Relaxed structures: TiCoSb

In TiCoSb, a fraction x of the Co atoms was replaced by Ir. Every composition used one cell of 12 atoms with 4 of these sites, and the atoms and the lattice relaxed.

Ti2CoIrSb2 (P-4m2), relaxed in r2SCAN (VASP):
{"group": "P-4m2", "cell": {"a": 4.234, "c": 6.046}, "sites": [["Co", "1b", 0.5, 0.5, 0], ["Ir", "1d", 0, 0, 0.5], ["Sb", "2g", 0, 0.5, 0.7654], ["Ti", "2g", 0, 0.5, 0.2447]]}

Ti2CoIrSb2 (P-4m2), relaxed in PBEsol (VASP):
{"group": "P-4m2", "cell": {"a": 4.207, "c": 6.014}, "sites": [["Co", "1b", 0.5, 0.5, 0], ["Ir", "1d", 0, 0, 0.5], ["Sb", "2g", 0, 0.5, 0.766], ["Ti", "2g", 0, 0.5, 0.2445]]}
